Relaxed structures: PtBiSe

Shear strain was applied to PtBiSe between [001] and [100]. The strain is the decrease of the right angle between them, in hundredths of a radian. Only the atoms relaxed in the strained cells.

PtBiSe (Pmn21), +0.75% shear strain between [001] and [100], relaxed in r2SCAN (VASP):
{"group": "Pc", "cell": {"a": 4.149, "b": 5.313, "c": 7.686, "beta": 122.24}, "sites": [["Bi", "2a", 0.6248, 0.0349, 0.6256], ["Pt", "2a", 0.0023, 0.2683, 0.0021], ["Se", "2a", 0.3683, 0.4638, 0.3677]]}

PtBiSe (Pmn21), +0.75% shear strain between [001] and [100], relaxed in PBEsol (VASP):
{"group": "Pc", "cell": {"a": 4.127, "b": 5.268, "c": 7.616, "beta": 122.38}, "sites": [["Bi", "2a", 0.6249, 0.0333, 0.6259], ["Pt", "2a", 0.0024, 0.2745, 0.0023], ["Se", "2a", 0.3681, 0.4678, 0.3673]]}

PtBiSe (Pmn21), +0.75% shear strain between [001] and [100], relaxed in BEEF-vdW (VASP):
{"group": "Pc", "cell": {"a": 4.226, "b": 5.369, "c": 7.833, "beta": 122.22}, "sites": [["Bi", "2a", 0.6248, 0.0345, 0.6257], ["Pt", "2a", 0.0022, 0.2689, 0.002], ["Se", "2a", 0.3684, 0.4631, 0.3677]]}

PtBiSe (Pmn21), +1.5% shear strain between [001] and [100], relaxed in r2SCAN (VASP):
{"group": "Pc", "cell": {"a": 4.149, "b": 5.313, "c": 7.659, "beta": 121.93}, "sites": [["Bi", "2a", 0.6239, 0.0349, 0.6256], ["Pt", "2a", 0.0025, 0.2683, 0.0021], ["Se", "2a", 0.3689, 0.4638, 0.3677]]}

PtBiSe (Pmn21), +1.5% shear strain between [001] and [100], relaxed in PBEsol (VASP):
{"group": "Pc", "cell": {"a": 4.127, "b": 5.268, "c": 7.59, "beta": 122.08}, "sites": [["Bi", "2a", 0.624, 0.0332, 0.6259], ["Pt", "2a", 0.0025, 0.2745, 0.0023], ["Se", "2a", 0.3689, 0.4678, 0.3673]]}

PtBiSe (Pmn21), +1.5% shear strain between [001] and [100], relaxed in BEEF-vdW (VASP):
{"group": "Pc", "cell": {"a": 4.226, "b": 5.369, "c": 7.807, "beta": 121.91}, "sites": [["Bi", "2a", 0.624, 0.0345, 0.6257], ["Pt", "2a", 0.0024, 0.2689, 0.002], ["Se", "2a", 0.3691, 0.4631, 0.3677]]}

PtBiSe (Pmn21), +2.25% shear strain between [001] and [100], relaxed in r2SCAN (VASP):
{"group": "Pc", "cell": {"a": 4.149, "b": 5.313, "c": 7.633, "beta": 121.63}, "sites": [["Bi", "2a", 0.6232, 0.0349, 0.6256], ["Pt", "2a", 0.0027, 0.2683, 0.0021], ["Se", "2a", 0.3695, 0.4638, 0.3676]]}

PtBiSe (Pmn21), +2.25% shear strain between [001] and [100], relaxed in PBEsol (VASP):
{"group": "Pc", "cell": {"a": 4.127, "b": 5.268, "c": 7.564, "beta": 121.77}, "sites": [["Bi", "2a", 0.6231, 0.0332, 0.6259], ["Pt", "2a", 0.0027, 0.2746, 0.0022], ["Se", "2a", 0.3696, 0.4677, 0.3672]]}

PtBiSe (Pmn21), +2.25% shear strain between [001] and [100], relaxed in BEEF-vdW (VASP):
{"group": "Pc", "cell": {"a": 4.226, "b": 5.369, "c": 7.78, "beta": 121.61}, "sites": [["Bi", "2a", 0.6231, 0.0345, 0.6257], ["Pt", "2a", 0.0025, 0.2689, 0.002], ["Se", "2a", 0.3697, 0.463, 0.3676]]}
